Relaxed structures: MgAl2C2

In MgAl2C2, one Al atom in 12 was replaced by Sn or Pb. All runs used one cell of 30 atoms, in which the atoms and the lattice relaxed.

Sn substituting for Al in MgAl2C2 (P-3m1), 1 in 12, spin-polarized, relaxed in PBEsol (Quantum ESPRESSO):
{"group": "P31m", "cell": {"a": 5.907, "c": 11.676}, "sites": [["Al", "1a", 0, 0, 0.3266], ["Al", "2b", "1/3", "2/3", 0.3243], ["Al", "2b", "1/3", "2/3", 0.8192], ["Al", "3c", 0, 0.6627, 0.6693], ["Al", "3c", 0, 0.6707, 0.1788], ["C", "1a", 0, 0, 0.1353], ["C", "1a", 0, 0, 0.6322], ["C", "2b", "1/3", "2/3", 0.1372], ["C", "2b", "1/3", "2/3", 0.6314], ["C", "3c", 0, 0.6403, 0.8638], ["C", "3c", 0, 0.6668, 0.3644], ["Mg", "3c", 0, 0.3351, 0.4964], ["Mg", "3c", 0, 0.3554, 0.0088], ["Sn", "1a", 0, 0, 0.8372]]}

Pb substituting for Al in MgAl2C2 (P-3m1), 1 in 12, relaxed in PBEsol (Quantum ESPRESSO):
{"group": "P31m", "cell": {"a": 5.965, "c": 11.656}, "sites": [["Al", "1a", 0, 0, 0.3301], ["Al", "2b", "1/3", "2/3", 0.3258], ["Al", "2b", "1/3", "2/3", 0.8142], ["Al", "3c", 0, 0.6678, 0.6716], ["Al", "3c", 0, 0.6736, 0.1795], ["C", "1a", 0, 0, 0.1377], ["C", "1a", 0, 0, 0.6271], ["C", "2b", "1/3", "2/3", 0.1366], ["C", "2b", "1/3", "2/3", 0.6279], ["C", "3c", 0, 0.6166, 0.8572], ["C", "3c", 0, 0.6661, 0.3621], ["Mg", "3c", 0, 0.3368, 0.5015], ["Mg", "3c", 0, 0.3746, 0.0072], ["Pb", "1a", 0, 0, 0.8591]]}
